Relaxed structures: CdHg5Te6

In CdHg5Te6, every Hg atom was replaced by Mg or Zn. Each began in the structure of CdHg5Te6, and the atoms and the lattice relaxed within its symmetry.

CdHg5Te6 (P3m1), relaxed in r2SCAN (VASP):
{"group": "P3m1", "cell": {"a": 4.652, "c": 22.766}, "sites": [["Cd", "1a", 0, 0, 0.9999], ["Hg", "1a", 0, 0, 0.5], ["Hg", "1b", "1/3", "2/3", 0.1665], ["Hg", "1b", "1/3", "2/3", 0.6668], ["Hg", "1c", "2/3", "1/3", 0.3331], ["Hg", "1c", "2/3", "1/3", 0.8336], ["Te", "1a", 0, 0, 0.1248], ["Te", "1a", 0, 0, 0.625], ["Te", "1b", "1/3", "2/3", 0.2914], ["Te", "1b", "1/3", "2/3", 0.7918], ["Te", "1c", "2/3", "1/3", 0.4581], ["Te", "1c", "2/3", "1/3", 0.959]]}

CdHg5Te6 (P3m1), relaxed in PBEsol (VASP):
{"group": "P3m1", "cell": {"a": 4.609, "c": 22.547}, "sites": [["Cd", "1a", 0, 0, 0.9999], ["Hg", "1a", 0, 0, 0.5], ["Hg", "1b", "1/3", "2/3", 0.1664], ["Hg", "1b", "1/3", "2/3", 0.6669], ["Hg", "1c", "2/3", "1/3", 0.333], ["Hg", "1c", "2/3", "1/3", 0.8337], ["Te", "1a", 0, 0, 0.1248], ["Te", "1a", 0, 0, 0.625], ["Te", "1b", "1/3", "2/3", 0.2914], ["Te", "1b", "1/3", "2/3", 0.7919], ["Te", "1c", "2/3", "1/3", 0.4581], ["Te", "1c", "2/3", "1/3", 0.959]]}

CdMg5Te6 (P3m1), relaxed in r2SCAN (VASP):
{"group": "P3m1", "cell": {"a": 4.582, "c": 22.42}, "sites": [["Cd", "1a", 0, 0, 0.0009], ["Mg", "1a", 0, 0, 0.4998], ["Mg", "1b", "1/3", "2/3", 0.1678], ["Mg", "1b", "1/3", "2/3", 0.6658], ["Mg", "1c", "2/3", "1/3", 0.3339], ["Mg", "1c", "2/3", "1/3", 0.8315], ["Te", "1a", 0, 0, 0.1275], ["Te", "1a", 0, 0, 0.6246], ["Te", "1b", "1/3", "2/3", 0.2927], ["Te", "1b", "1/3", "2/3", 0.7906], ["Te", "1c", "2/3", "1/3", 0.4587], ["Te", "1c", "2/3", "1/3", 0.9561]]}

CdMg5Te6 (P3m1), relaxed in PBEsol (VASP):
{"group": "P3m1", "cell": {"a": 4.563, "c": 22.318}, "sites": [["Cd", "1a", 0, 0, 0.0006], ["Mg", "1a", 0, 0, 0.4999], ["Mg", "1b", "1/3", "2/3", 0.1671], ["Mg", "1b", "1/3", "2/3", 0.6662], ["Mg", "1c", "2/3", "1/3", 0.3336], ["Mg", "1c", "2/3", "1/3", 0.8322], ["Te", "1a", 0, 0, 0.1266], ["Te", "1a", 0, 0, 0.6249], ["Te", "1b", "1/3", "2/3", 0.2922], ["Te", "1b", "1/3", "2/3", 0.7912], ["Te", "1c", "2/3", "1/3", 0.4586], ["Te", "1c", "2/3", "1/3", 0.9571]]}

CdZn5Te6 (P3m1), relaxed in r2SCAN (VASP):
{"group": "P3m1", "cell": {"a": 4.369, "c": 21.497}, "sites": [["Cd", "1a", 0, 0, 0.0025], ["Te", "1a", 0, 0, 0.1335], ["Te", "1a", 0, 0, 0.6233], ["Te", "1b", "1/3", "2/3", 0.2966], ["Te", "1b", "1/3", "2/3", 0.7863], ["Te", "1c", "2/3", "1/3", 0.46], ["Te", "1c", "2/3", "1/3", 0.9486], ["Zn", "1a", 0, 0, 0.5002], ["Zn", "1b", "1/3", "2/3", 0.1734], ["Zn", "1b", "1/3", "2/3", 0.6633], ["Zn", "1c", "2/3", "1/3", 0.3367], ["Zn", "1c", "2/3", "1/3", 0.8257]]}

CdZn5Te6 (P3m1), relaxed in PBEsol (VASP):
{"group": "P3m1", "cell": {"a": 4.336, "c": 21.327}, "sites": [["Cd", "1a", 0, 0, 0.0027], ["Te", "1a", 0, 0, 0.1335], ["Te", "1a", 0, 0, 0.6231], ["Te", "1b", "1/3", "2/3", 0.2967], ["Te", "1b", "1/3", "2/3", 0.7863], ["Te", "1c", "2/3", "1/3", 0.4599], ["Te", "1c", "2/3", "1/3", 0.9489], ["Zn", "1a", 0, 0, 0.4998], ["Zn", "1b", "1/3", "2/3", 0.1734], ["Zn", "1b", "1/3", "2/3", 0.6631], ["Zn", "1c", "2/3", "1/3", 0.3367], ["Zn", "1c", "2/3", "1/3", 0.826]]}
